Relaxed structures: Mg2CdZnTe4

In Mg2CdZnTe4, a fraction x of the Te atoms was replaced by Se. Every composition used one cell of 8 atoms with 4 of these sites, and the atoms and the lattice relaxed.

Mg2CdZnTe4 (Pmm2), relaxed in vdW-DF3-opt1 (Quantum ESPRESSO):
{"group": "Pmm2", "cell": {"a": 4.495, "b": 9.027, "c": 6.376}, "sites": [["Cd", "1b", 0, 0.5, 0.0015], ["Mg", "2h", 0.5, 0.2415, 0.5006], ["Te", "1c", 0.5, 0, 0.7722], ["Te", "1d", 0.5, 0.5, 0.7351], ["Te", "2g", 0, 0.2378, 0.2448], ["Zn", "1a", 0, 0, 0.0005]]}

Mg2CdZnTe4 (Pmm2), relaxed in PBEsol+U (VASP):
{"group": "Pmm2", "cell": {"a": 4.476, "b": 8.982, "c": 6.367}, "sites": [["Cd", "1b", 0, 0.5, 0.0012], ["Mg", "2h", 0.5, 0.2405, 0.5006], ["Te", "1c", 0.5, 0, 0.7771], ["Te", "1d", 0.5, 0.5, 0.7361], ["Te", "2g", 0, 0.2366, 0.2418], ["Zn", "1a", 0, 0, 0.0009]]}

Mg2CdZnTe4 (Pmm2), relaxed in r2SCAN0 (our DFT code):
{"group": "Pmm2", "cell": {"a": 4.498, "b": 9.029, "c": 6.391}, "sites": [["Cd", "1b", 0, 0.5, 0.001], ["Mg", "2h", 0.5, 0.242, 0.5005], ["Te", "1c", 0.5, 0, 0.7712], ["Te", "1d", 0.5, 0.5, 0.7359], ["Te", "2g", 0, 0.2384, 0.245], ["Zn", "1a", 0, 0, 0.0009]]}

Mg2CdZnTe3Se (Pmm2), relaxed in PBEsol (our DFT code):
{"group": "Pmm2", "cell": {"a": 4.387, "b": 8.919, "c": 6.198}, "sites": [["Cd", "1b", 0, 0.5, 0.0077], ["Mg", "2h", 0.5, 0.2267, 0.5137], ["Se", "1c", 0.5, 0, 0.7728], ["Te", "1d", 0.5, 0.5, 0.7298], ["Te", "2g", 0, 0.2318, 0.241], ["Zn", "1a", 0, 0, 0.9803]]}

Mg2CdZnTe3Se (Pmm2), relaxed in vdW-DF3-opt1 (Quantum ESPRESSO):
{"group": "Pmm2", "cell": {"a": 4.401, "b": 8.948, "c": 6.198}, "sites": [["Cd", "1b", 0, 0.5, 0.0086], ["Mg", "2h", 0.5, 0.2267, 0.5137], ["Se", "1c", 0.5, 0, 0.771], ["Te", "1d", 0.5, 0.5, 0.7276], ["Te", "2g", 0, 0.2312, 0.2429], ["Zn", "1a", 0, 0, 0.9795]]}

Mg2CdZnTe3Se (Pmm2), relaxed in PBEsol+U (VASP):
{"group": "Pmm2", "cell": {"a": 4.376, "b": 8.904, "c": 6.19}, "sites": [["Cd", "1b", 0, 0.5, 0.0088], ["Mg", "2h", 0.5, 0.2257, 0.5139], ["Se", "1c", 0.5, 0, 0.7764], ["Te", "1d", 0.5, 0.5, 0.7286], ["Te", "2g", 0, 0.2298, 0.2396], ["Zn", "1a", 0, 0, 0.9792]]}

Mg2CdZnTe3Se (Pmm2), relaxed in HSE06 (VASP):
{"group": "Pmm2", "cell": {"a": 4.426, "b": 8.969, "c": 6.239}, "sites": [["Cd", "1b", 0, 0.5, 0.0078], ["Mg", "2h", 0.5, 0.2274, 0.5132], ["Se", "1c", 0.5, 0, 0.7683], ["Te", "1d", 0.5, 0.5, 0.729], ["Te", "2g", 0, 0.2319, 0.2442], ["Zn", "1a", 0, 0, 0.9802]]}

Mg2CdZnTe3Se (Pmm2), relaxed in LDA (SIESTA):
{"group": "Pmm2", "cell": {"a": 4.374, "b": 8.9, "c": 6.134}, "sites": [["Cd", "1b", 0, 0.5, 0.0082], ["Mg", "2h", 0.5, 0.2276, 0.5136], ["Se", "1c", 0.5, 0, 0.7719], ["Te", "1d", 0.5, 0.5, 0.7309], ["Te", "2g", 0, 0.2327, 0.2411], ["Zn", "1a", 0, 0, 0.9796]]}

Mg2CdZnTe2Se2 (Pmm2), relaxed in PBEsol (our DFT code):
{"group": "Pmm2", "cell": {"a": 4.308, "b": 8.743, "c": 6.102}, "sites": [["Cd", "1b", 0, 0.5, 0.9835], ["Mg", "2h", 0.5, 0.2424, 0.5242], ["Se", "1c", 0.5, 0, 0.7696], ["Se", "1d", 0.5, 0.5, 0.7304], ["Te", "2g", 0, 0.2384, 0.2418], ["Zn", "1a", 0, 0, 0.9844]]}

Mg2CdZnTe2Se2 (Pmm2), relaxed in vdW-DF3-opt1 (Quantum ESPRESSO):
{"group": "Pmm2", "cell": {"a": 4.323, "b": 8.765, "c": 6.102}, "sites": [["Cd", "1b", 0, 0.5, 0.9835], ["Mg", "2h", 0.5, 0.2423, 0.5243], ["Se", "1c", 0.5, 0, 0.768], ["Se", "1d", 0.5, 0.5, 0.728], ["Te", "2g", 0, 0.2381, 0.244], ["Zn", "1a", 0, 0, 0.9838]]}

Mg2CdZnTe2Se2 (Pmm2), relaxed in PBEsol+U (VASP):
{"group": "Pmm2", "cell": {"a": 4.298, "b": 8.727, "c": 6.097}, "sites": [["Cd", "1b", 0, 0.5, 0.9847], ["Mg", "2h", 0.5, 0.2415, 0.5244], ["Se", "1c", 0.5, 0, 0.7734], ["Se", "1d", 0.5, 0.5, 0.7289], ["Te", "2g", 0, 0.2364, 0.2406], ["Zn", "1a", 0, 0, 0.9832]]}

Mg2CdZnTe2Se2 (Pmm2), relaxed in r2SCAN+D3(BJ)-ATM (our DFT code):
{"group": "Pmm2", "cell": {"a": 4.322, "b": 8.748, "c": 6.101}, "sites": [["Cd", "1b", 0, 0.5, 0.9833], ["Mg", "2h", 0.5, 0.2424, 0.5243], ["Se", "1c", 0.5, 0, 0.7678], ["Se", "1d", 0.5, 0.5, 0.7279], ["Te", "2g", 0, 0.2381, 0.2441], ["Zn", "1a", 0, 0, 0.9842]]}

Mg2CdZnTe2Se2 (Pmm2), relaxed in r2SCAN0 (our DFT code):
{"group": "Pmm2", "cell": {"a": 4.327, "b": 8.746, "c": 6.123}, "sites": [["Cd", "1b", 0, 0.5, 0.9833], ["Mg", "2h", 0.5, 0.2428, 0.5237], ["Se", "1c", 0.5, 0, 0.767], ["Se", "1d", 0.5, 0.5, 0.7295], ["Te", "2g", 0, 0.2386, 0.2442], ["Zn", "1a", 0, 0, 0.9843]]}

Mg2CdZnTe2Se2 (Pmm2), relaxed in HSE06 (VASP):
{"group": "Pmm2", "cell": {"a": 4.349, "b": 8.779, "c": 6.143}, "sites": [["Cd", "1b", 0, 0.5, 0.9833], ["Mg", "2h", 0.5, 0.2428, 0.5234], ["Se", "1c", 0.5, 0, 0.7661], ["Se", "1d", 0.5, 0.5, 0.7289], ["Te", "2g", 0, 0.2387, 0.2452], ["Zn", "1a", 0, 0, 0.9844]]}

Mg2CdZnTe2Se2 (Pmm2), relaxed in LDA (SIESTA):
{"group": "Pmm2", "cell": {"a": 4.296, "b": 8.724, "c": 6.046}, "sites": [["Cd", "1b", 0, 0.5, 0.9839], ["Mg", "2h", 0.5, 0.243, 0.5239], ["Se", "1c", 0.5, 0, 0.7682], ["Se", "1d", 0.5, 0.5, 0.7318], ["Te", "2g", 0, 0.2393, 0.2421], ["Zn", "1a", 0, 0, 0.9842]]}

Mg2CdZnTeSe3 (Pmm2), relaxed in PBEsol (our DFT code):
{"group": "Pmm2", "cell": {"a": 4.268, "b": 8.47, "c": 6.016}, "sites": [["Cd", "1b", 0, 0.5, 0.992], ["Mg", "2h", 0.5, 0.255, 0.4879], ["Se", "1d", 0.5, 0.5, 0.7354], ["Se", "2g", 0, 0.2445, 0.2483], ["Te", "1c", 0.5, 0, 0.7748], ["Zn", "1a", 0, 0, 0.0256]]}

Mg2CdZnTeSe3 (Pmm2), relaxed in vdW-DF3-opt1 (Quantum ESPRESSO):
{"group": "Pmm2", "cell": {"a": 4.277, "b": 8.494, "c": 6.017}, "sites": [["Cd", "1b", 0, 0.5, 0.9922], ["Mg", "2h", 0.5, 0.255, 0.4878], ["Se", "1d", 0.5, 0.5, 0.7328], ["Se", "2g", 0, 0.2442, 0.2502], ["Te", "1c", 0.5, 0, 0.773], ["Zn", "1a", 0, 0, 0.0257]]}

Mg2CdZnTeSe3 (Pmm2), relaxed in PBEsol+U (VASP):
{"group": "Pmm2", "cell": {"a": 4.258, "b": 8.445, "c": 6.017}, "sites": [["Cd", "1b", 0, 0.5, 0.9919], ["Mg", "2h", 0.5, 0.2534, 0.4878], ["Se", "1d", 0.5, 0.5, 0.7332], ["Se", "2g", 0, 0.2422, 0.247], ["Te", "1c", 0.5, 0, 0.7788], ["Zn", "1a", 0, 0, 0.0266]]}

Mg2CdZnTeSe3 (Pmm2), relaxed in HSE06 (VASP):
{"group": "Pmm2", "cell": {"a": 4.292, "b": 8.535, "c": 6.052}, "sites": [["Cd", "1b", 0, 0.5, 0.9916], ["Mg", "2h", 0.5, 0.2553, 0.4882], ["Se", "1d", 0.5, 0.5, 0.732], ["Se", "2g", 0, 0.2449, 0.2512], ["Te", "1c", 0.5, 0, 0.7716], ["Zn", "1a", 0, 0, 0.026]]}

Mg2CdZnTeSe3 (Pmm2), relaxed in LDA (SIESTA):
{"group": "Pmm2", "cell": {"a": 4.262, "b": 8.435, "c": 5.97}, "sites": [["Cd", "1b", 0, 0.5, 0.991], ["Mg", "2h", 0.5, 0.2551, 0.4878], ["Se", "1d", 0.5, 0.5, 0.7365], ["Se", "2g", 0, 0.2458, 0.2488], ["Te", "1c", 0.5, 0, 0.7736], ["Zn", "1a", 0, 0, 0.0255]]}

Mg2CdZnSe4 (Pmm2), relaxed in PBEsol (our DFT code):
{"group": "Pmm2", "cell": {"a": 4.161, "b": 8.368, "c": 5.883}, "sites": [["Cd", "1b", 0, 0.5, 0.0018], ["Mg", "2h", 0.5, 0.2408, 0.5008], ["Se", "1c", 0.5, 0, 0.7725], ["Se", "1d", 0.5, 0.5, 0.7306], ["Se", "2g", 0, 0.2363, 0.2463], ["Zn", "1a", 0, 0, 0.0008]]}

Mg2CdZnSe4 (Pmm2), relaxed in vdW-DF3-opt1 (Quantum ESPRESSO):
{"group": "Pmm2", "cell": {"a": 4.168, "b": 8.387, "c": 5.883}, "sites": [["Cd", "1b", 0, 0.5, 0.0024], ["Mg", "2h", 0.5, 0.2408, 0.5008], ["Se", "1c", 0.5, 0, 0.7709], ["Se", "1d", 0.5, 0.5, 0.728], ["Se", "2g", 0, 0.2358, 0.2483], ["Zn", "1a", 0, 0, 0.0006]]}

Mg2CdZnSe4 (Pmm2), relaxed in PBEsol+U (VASP):
{"group": "Pmm2", "cell": {"a": 4.147, "b": 8.345, "c": 5.877}, "sites": [["Cd", "1b", 0, 0.5, 0.0025], ["Mg", "2h", 0.5, 0.2393, 0.5009], ["Se", "1c", 0.5, 0, 0.7771], ["Se", "1d", 0.5, 0.5, 0.7283], ["Se", "2g", 0, 0.2337, 0.2447], ["Zn", "1a", 0, 0, 0.0009]]}

Mg2CdZnSe4 (Pmm2), relaxed in r2SCAN+D3(BJ)-ATM (our DFT code):
{"group": "Pmm2", "cell": {"a": 4.162, "b": 8.377, "c": 5.879}, "sites": [["Cd", "1b", 0, 0.5, 0.0023], ["Mg", "2h", 0.5, 0.2408, 0.5008], ["Se", "1c", 0.5, 0, 0.7706], ["Se", "1d", 0.5, 0.5, 0.7276], ["Se", "2g", 0, 0.2358, 0.2485], ["Zn", "1a", 0, 0, 0.0008]]}

Mg2CdZnSe4 (Pmm2), relaxed in r2SCAN0 (our DFT code):
{"group": "Pmm2", "cell": {"a": 4.167, "b": 8.379, "c": 5.896}, "sites": [["Cd", "1b", 0, 0.5, 0.0017], ["Mg", "2h", 0.5, 0.2412, 0.5007], ["Se", "1c", 0.5, 0, 0.7699], ["Se", "1d", 0.5, 0.5, 0.7289], ["Se", "2g", 0, 0.2366, 0.2485], ["Zn", "1a", 0, 0, 0.0011]]}

Mg2CdZnSe4 (Pmm2), relaxed in HSE06 (VASP):
{"group": "Pmm2", "cell": {"a": 4.189, "b": 8.417, "c": 5.916}, "sites": [["Cd", "1b", 0, 0.5, 0.0013], ["Mg", "2h", 0.5, 0.2412, 0.5006], ["Se", "1c", 0.5, 0, 0.7689], ["Se", "1d", 0.5, 0.5, 0.7281], ["Se", "2g", 0, 0.2367, 0.2496], ["Zn", "1a", 0, 0, 0.0012]]}

Mg2CdZnSe4 (Pmm2), relaxed in LDA (SIESTA):
{"group": "Pmm2", "cell": {"a": 4.154, "b": 8.338, "c": 5.84}, "sites": [["Cd", "1b", 0, 0.5, 0.0015], ["Mg", "2h", 0.5, 0.2413, 0.5006], ["Se", "1c", 0.5, 0, 0.7713], ["Se", "1d", 0.5, 0.5, 0.7316], ["Se", "2g", 0, 0.2373, 0.2469], ["Zn", "1a", 0, 0, 0.0004]]}
